Relaxed structures: V5B2P

One point defect at a time was put into V5B2P: V-on-P antisite; V vacancy (14-fold site). The perfect cell has 32 atoms. Its lattice was held, and the atoms relaxed.

V5B2P (I4/mcm), relaxed in r2SCAN:
{"group": "I4/mcm", "cell": {"a": 5.706, "c": 10.554}, "sites": [["B", "8h", 0.1151, 0.3849, 0.5], ["P", "4a", 0, 0, 0.25], ["V", "4c", 0, 0, 0], ["V", "16l", 0.1695, 0.3305, 0.14]]}

V5B2P (I4/mcm), relaxed in PBEsol:
{"group": "I4/mcm", "cell": {"a": 5.676, "c": 10.506}, "sites": [["B", "8h", 0.1155, 0.3845, 0.5], ["P", "4a", 0, 0, 0.25], ["V", "4c", 0, 0, 0], ["V", "16l", 0.1695, 0.3305, 0.14]]}

A neutral V-on-P antisite in V5B2P (I4/mcm), 32-atom cell, relaxed in r2SCAN:
{"group": "C222", "cell": {"a": 8.069, "b": 10.554, "c": 8.069}, "sites": [["B", "4k", 0.25, 0.25, 0.1362], ["B", "4k", 0.25, 0.25, 0.3661], ["B", "8l", 0.1352, 0.2503, 0.7496], ["P", "2b", 0, 0.5, 0], ["P", "2c", 0, 0.5, 0.5], ["P", "2d", 0, 0, 0.5], ["V", "2a", 0, 0, 0], ["V", "4g", 0, 0.2556, 0], ["V", "4h", 0, 0.2504, 0.5], ["V", "8l", 0.0782, 0.1119, 0.251], ["V", "8l", 0.0812, 0.3905, 0.2512], ["V", "8l", 0.2497, 0.11, 0.5807], ["V", "8l", 0.2498, 0.1114, 0.9215]]}

A neutral V-on-P antisite in V5B2P (I4/mcm), 32-atom cell, relaxed in PBEsol:
{"group": "C222", "cell": {"a": 8.027, "b": 10.506, "c": 8.027}, "sites": [["B", "4k", 0.25, 0.25, 0.136], ["B", "4k", 0.25, 0.25, 0.3664], ["B", "8l", 0.1348, 0.2504, 0.7497], ["P", "2b", 0, 0.5, 0], ["P", "2c", 0, 0.5, 0.5], ["P", "2d", 0, 0, 0.5], ["V", "2a", 0, 0, 0], ["V", "4g", 0, 0.2556, 0], ["V", "4h", 0, 0.2503, 0.5], ["V", "8l", 0.0781, 0.1118, 0.2511], ["V", "8l", 0.0812, 0.3906, 0.2511], ["V", "8l", 0.2497, 0.11, 0.5806], ["V", "8l", 0.2499, 0.1113, 0.9217]]}

A neutral V vacancy (14-fold site) in V5B2P (I4/mcm), 32-atom cell, relaxed in r2SCAN:
{"group": "C2/m", "cell": {"a": 8.069, "b": 10.554, "c": 8.069, "beta": 90.0}, "sites": [["B", "4i", 0.1365, 0.5, 0.2493], ["B", "4i", 0.1371, 0, 0.7476], ["B", "4i", 0.2477, 0.5, 0.8625], ["B", "4i", 0.2489, 0, 0.3636], ["P", "4g", 0, 0.256, 0], ["P", "4h", 0, 0.248, 0.5], ["V", "2b", 0, 0.5, 0], ["V", "2c", 0, 0, 0.5], ["V", "2d", 0, 0.5, 0.5], ["V", "8j", 0.0774, 0.1377, 0.2442], ["V", "8j", 0.0793, 0.3607, 0.7484], ["V", "8j", 0.2435, 0.1369, 0.9243], ["V", "8j", 0.2491, 0.3602, 0.4203]]}

A neutral V vacancy (14-fold site) in V5B2P (I4/mcm), 32-atom cell, relaxed in PBEsol:
{"group": "C2/m", "cell": {"a": 8.027, "b": 10.506, "c": 8.027, "beta": 90.0}, "sites": [["B", "4i", 0.1361, 0.5, 0.2491], ["B", "4i", 0.1367, 0, 0.7472], ["B", "4i", 0.2474, 0.5, 0.863], ["B", "4i", 0.2488, 0, 0.364], ["P", "4g", 0, 0.256, 0], ["P", "4h", 0, 0.2481, 0.5], ["V", "2b", 0, 0.5, 0], ["V", "2c", 0, 0, 0.5], ["V", "2d", 0, 0.5, 0.5], ["V", "8j", 0.0775, 0.1378, 0.2445], ["V", "8j", 0.0796, 0.3605, 0.7485], ["V", "8j", 0.2439, 0.1372, 0.9239], ["V", "8j", 0.2493, 0.3601, 0.4203]]}
